Relaxed structures: InSb

The crystal structure of InSb was changed from zinc blende to Cmc21, wurtzite or rocksalt. The composition was held, and the atoms and the lattice relaxed within each structure's symmetry.

InSb (F-43m), relaxed in r2SCAN+rVV10 (VASP):
{"group": "F-43m", "cell": {"a": 6.528}, "sites": [["In", "4a", 0, 0, 0], ["Sb", "4c", 0.25, 0.25, 0.25]]}

InSb (Fm-3m), unstable to distortion according to a learned potential, relaxed in PBEsol (VASP):
{"group": "Fm-3m", "cell": {"a": 6.037}, "sites": [["In", "4a", 0, 0, 0], ["Sb", "4b", 0, 0, 0.5]]}

InSb (Fm-3m), unstable to distortion according to a learned potential, relaxed in r2SCAN+rVV10 (VASP):
{"group": "Fm-3m", "cell": {"a": 6.06}, "sites": [["In", "4a", 0, 0, 0], ["Sb", "4b", 0, 0, 0.5]]}
